Relaxed structures: Cd4ZnSe2Te3

In Cd4ZnSe2Te3, every Zn atom was replaced by Be, Mg or Hg. Each began in the structure of Cd4ZnSe2Te3, and the atoms and the lattice relaxed within its symmetry.

Cd4ZnSe2Te3 (Imm2), relaxed in PBE (CP2K):
{"group": "Imm2", "cell": {"a": 4.514, "b": 4.515, "c": 31.8}, "sites": [["Cd", "2b", 0, 0.5, 0.0015], ["Cd", "2b", 0, 0.5, 0.4075], ["Cd", "2b", 0, 0.5, 0.5955], ["Cd", "2b", 0, 0.5, 0.7986], ["Se", "2a", 0, 0, 0.5484], ["Se", "2a", 0, 0, 0.9546], ["Te", "2a", 0, 0, 0.1502], ["Te", "2a", 0, 0, 0.353], ["Te", "2a", 0, 0, 0.7437], ["Zn", "2b", 0, 0.5, 0.1969]]}

Cd4HgSe2Te3 (Imm2), relaxed in PBE (CP2K):
{"group": "Imm2", "cell": {"a": 4.594, "b": 4.595, "c": 32.085}, "sites": [["Cd", "2b", 0, 0.5, 0.4093], ["Cd", "2b", 0, 0.5, 0.5905], ["Cd", "2b", 0, 0.5, 0.8035], ["Cd", "2b", 0, 0.5, 0.9999], ["Hg", "2b", 0, 0.5, 0.1969], ["Se", "2a", 0, 0, 0.545], ["Se", "2a", 0, 0, 0.9547], ["Te", "2a", 0, 0, 0.1433], ["Te", "2a", 0, 0, 0.3564], ["Te", "2a", 0, 0, 0.7506]]}
